Tetragonal BaTbMn2O5 from first principles

The starting structure is Materials Project mp-1106241.

Method
VASP relaxed the atoms and the lattice in PBE+U, with PBE PAW potentials (O, Mn_pv, Ba_sv_GW, Tb_3), a 520 eV cutoff, Gaussian smearing of 0.05 eV, U = 3.9 eV on Mn d and 4×4×3 k-points along the computed cell's own vectors. r2SCAN was run once at that geometry, with no U, from the same starting spins. The spins are collinear and spin–orbit coupling is left out, so no moment has an orbital part. An atom's moment is the part within a sphere round it, so the atoms' moments needn't add up to the cell's. In a test, such moments on V to Ni lay typically 0.2 to 0.4 μB from measured ordered moments. In a test, a search of spin orders like the one below ended with antiparallel spins for three in four known antiferromagnets, and with parallel ones for seven in eight ferromagnets.

Computing times, on virtual CPUs of a shared server
Method | k-points | Work | Runs | Total CPU time
PBE+U (VASP) | 4×4×3 | 1 cell of 18 atoms, relaxed | 11 | 1.9 h
r2SCAN (VASP) | 4×4×3 | 1 cell of 18 atoms, fixed geometry | 1 | 27 min
A total includes any relaxation, mostly from another method's geometry, and further runs for band edges, spin states, other properties or references, whose cells and meshes can differ.

The 4f electrons of Tb are frozen in the core, as in Tb³⁺, so no computed moment includes theirs. By Hund's rules the free ion has 9 μB, from spin and orbit together, and a crystal's field can lower that. In a metal, r2SCAN tends to overstate moments. The PBE+U formation energy is against the pure elements, each relaxed by the same method but with no U on Mn. It includes the fitted corrections of Wang et al. (2021) that the Materials Project uses: −0.687 eV for each O and −1.668 eV for each Mn. In a test on known compounds, such values lay typically 0.05 eV per atom from measured enthalpies, and over 0.18 in one case of ten. It doesn't show whether the crystal is stable against other compounds.

Structure
The crystal is tetragonal (P4/nmm). Its 18-atom cell in JSON:
{"lattice_angstrom": [[5.6184, 0.0, 0.0], [0.0, 5.6184, 0.0], [0.0, 0.0, 7.766]], "species": ["O", "O", "O", "O", "O", "O", "O", "O", "O", "O", "Mn", "Mn", "Mn", "Mn", "Ba", "Ba", "Tb", "Tb"], "fractional": [[0.2448, 0.7448, 0.6823], [0.7552, 0.7448, 0.6823], [0.2448, 0.2552, 0.6823], [0.7552, 0.2552, 0.6823], [0.2552, 0.7552, 0.3177], [0.7448, 0.7552, 0.3177], [0.2552, 0.2448, 0.3177], [0.7448, 0.2448, 0.3177], [0.0, 0.5, 0.9958], [0.5, 0.0, 0.0042], [0.0, 0.5, 0.2601], [0.5, 0.0, 0.7399], [0.0, 0.5, 0.7274], [0.5, 0.0, 0.2726], [0.0, 0.0, 0.0], [0.5, 0.5, 0.0], [0.0, 0.0, 0.5], [0.5, 0.5, 0.5]]}

Spin moments in μB, without the 4f electrons of Tb, in the same order of atoms:
PBE+U: 0.01 0.01 0.01 0.01 −0.01 −0.01 −0.01 −0.01 −0.02 0.02 4.38 −4.38 −3.98 3.98 0.00 0.00 0.00 0.00
r2SCAN: −0.04 −0.04 −0.04 −0.04 0.04 0.04 0.04 0.04 −0.02 0.02 4.21 −4.21 −3.82 3.82 0.00 0.00 0.00 0.00

Results
Net spin moment of the 18-atom cell, without the 4f electrons of Tb: PBE+U gives 0.00 μB, r2SCAN gives 0.00 μB
Formation energy: PBE+U gives −2.824 eV/atom
Volume: PBE+U gives 13.62 Å³ per atom

In PBE+U the state given has antiparallel spins that cancel, and no gap or one of under 0.1 eV. Its spins started with sizes of 5 μB on Mn. The crystal was first relaxed from a start with parallel spins, and two other patterns of signs were then tried at that geometry. The lower lay 51 meV per atom of Mn below the first state, so it was relaxed in its turn and is the one given. The first had parallel spins, with a net moment of 18.00 μB for this cell. An order that wasn't tried may lie lower. The relaxation kept the symmetry of the atoms and their starting spins. Any distortions of under 0.02 Å were then averaged out.